Relaxed structures: Ag2GaAlSe4

In Ag2GaAlSe4, one Al atom in 4 was replaced by Zn or Sn. All runs used one cell of 32 atoms, in which the atoms and the lattice relaxed.

Zn substituting for Al in Ag2GaAlSe4 (I-4), 1 in 4, relaxed in r2SCAN (VASP):
{"group": "I-4", "cell": {"a": 8.486, "c": 21.932}, "sites": [["Ag", "4e", 0, 0, 0.253], ["Ag", "4f", 0, 0.5, 0.5035], ["Ag", "8g", 0.2475, 0.7523, 0.3756], ["Al", "2a", 0, 0, 0], ["Al", "2b", 0, 0, 0.5], ["Al", "2c", 0, 0.5, 0.25], ["Ga", "8g", 0.2468, 0.2477, 0.3739], ["Se", "8g", 0.0149, 0.733, 0.1881], ["Se", "8g", 0.0153, 0.7356, 0.6869], ["Se", "8g", 0.0166, 0.2356, 0.4397], ["Se", "8g", 0.0177, 0.2304, 0.9368], ["Zn", "2d", 0, 0.5, 0.75]]}

Zn substituting for Al in Ag2GaAlSe4 (I-4), 1 in 4, relaxed in PBEsol (GPAW):
{"group": "I-4", "cell": {"a": 8.366, "c": 22.175}, "sites": [["Ag", "4e", 0, 0, 0.253], ["Ag", "4f", 0, 0.5, 0.5028], ["Ag", "8g", 0.2467, 0.7504, 0.3755], ["Al", "2a", 0, 0, 0], ["Al", "2b", 0, 0, 0.5], ["Al", "2c", 0, 0.5, 0.25], ["Ga", "8g", 0.2468, 0.7522, 0.6262], ["Se", "8g", 0.0101, 0.7372, 0.6873], ["Se", "8g", 0.0118, 0.7374, 0.1883], ["Se", "8g", 0.0127, 0.2345, 0.9369], ["Se", "8g", 0.0132, 0.239, 0.4394], ["Zn", "2d", 0, 0.5, 0.75]]}

Sn substituting for Al in Ag2GaAlSe4 (I-4), 1 in 4, relaxed in r2SCAN (VASP):
{"group": "I-4", "cell": {"a": 8.519, "c": 22.356}, "sites": [["Ag", "4e", 0, 0, 0.2458], ["Ag", "4f", 0, 0.5, 0.5077], ["Ag", "8g", 0.2461, 0.2483, 0.123], ["Al", "2a", 0, 0, 0], ["Al", "2b", 0, 0, 0.5], ["Al", "2c", 0, 0.5, 0.25], ["Ga", "8g", 0.2369, 0.255, 0.3785], ["Se", "8g", 0.0093, 0.2389, 0.4428], ["Se", "8g", 0.0172, 0.7293, 0.1873], ["Se", "8g", 0.0177, 0.7577, 0.6807], ["Se", "8g", 0.0222, 0.2271, 0.9366], ["Sn", "2d", 0, 0.5, 0.75]]}

Sn substituting for Al in Ag2GaAlSe4 (I-4), 1 in 4, relaxed in PBEsol (GPAW):
{"group": "I-4", "cell": {"a": 8.4, "c": 22.577}, "sites": [["Ag", "4e", 0, 0, 0.2462], ["Ag", "4f", 0, 0.5, 0.5066], ["Ag", "8g", 0.2461, 0.2493, 0.1234], ["Al", "2a", 0, 0, 0], ["Al", "2b", 0, 0, 0.5], ["Al", "2c", 0, 0.5, 0.25], ["Ga", "8g", 0.2385, 0.2544, 0.3783], ["Se", "8g", 0.0061, 0.2421, 0.4424], ["Se", "8g", 0.0134, 0.7598, 0.6814], ["Se", "8g", 0.0135, 0.7334, 0.1874], ["Se", "8g", 0.0168, 0.2313, 0.9367], ["Sn", "2d", 0, 0.5, 0.75]]}
